AgCu9 (Cmmm)

The starting structure is a calculated one from the Open Quantum Materials Database.

How was it computed?
Our DFT code relaxed the cell in r2SCAN, with our DFT code's soft PAW datasets, plane waves to 500 eV, Gaussian smearing of 0.1 eV. That geometry also served for the hybrid HSE06 (our DFT code). A copy was also relaxed with PBEsol (our DFT code) and the machine-learned potential SevenNet-0.

Computing times, on virtual CPUs of a shared AMD EPYC server
Method | k-points | One run
r2SCAN (our DFT code) | 8×8×8 | 2.2 min on 1 CPU
r2SCAN (VASP) | 8×8×8 | not given
PBEsol (our DFT code) | 8×8×8 | 82 s on 1 CPU
MS-B86bl (VASP) | 8×8×8 | not given
r2SCAN+SOC (our DFT code) | 8×8×8 | 75 s on 4 CPUs
HSE06 (our DFT code) | 8×8×8 | 46 s on 16 CPUs
SevenNet-0 | n/a | under 1 s on 1 CPU
One run is the wall time to compute the 10-atom cell from scratch, at fixed geometry with those k-points, plus any analysis of its bands, orbitals and charges, which differs between methods.

HSE06 tends to make a metal's bands too wide and its moments too large, so a GGA is often nearer to measurement. The density of states is a broadened average over interpolated bands, and can be 20% or more from the value at the Fermi level itself.

Where are the atoms?
The crystal is orthorhombic (Cmmm). Its primitive cell in fractional coordinates:
a, b, c = 3.652, 3.654, 9.215 Å; α, β, γ = 78.57°, 90°, 90°
Cu 0 0 0
Cu 0 0.7979 0.4042
Cu 0 0.2021 0.5958
Cu 0 0.6063 0.7873
Cu 0 0.3936 0.2127
Cu 0.5 0.8936 0.2128
Cu 0.5 0.1064 0.7872
Cu 0.5 0.702 0.596
Cu 0.5 0.298 0.404
Ag 0.5 0.5 0

What does the calculation predict?
Property | r2SCAN | HSE06 | PBEsol | SevenNet-0
Formation energy (eV/atom) | 0.045 | n/a | 0.038 | 0.036
Volume per atom (Å³) | 12.05 | n/a | 11.89 | 12.41
Bulk modulus (GPa) | n/a | n/a | 161 | 135
Density of states at E_F (states/eV per atom) | 0.29 | 0.22 | 0.30 | n/a
Shear modulus (GPa) | n/a | n/a | 55 | 38
Debye temperature from elasticity (K) | n/a | n/a | 352 | 295
Highest phonon at Γ (cm⁻¹) | n/a | n/a | 248 | 228

It has no band gap in r2SCAN. It has none in HSE06 either.

What is known of its stability?
At 0 K, PBEsol finds no imaginary vibration at the zone centre. In r2SCAN it is unstable against its elements.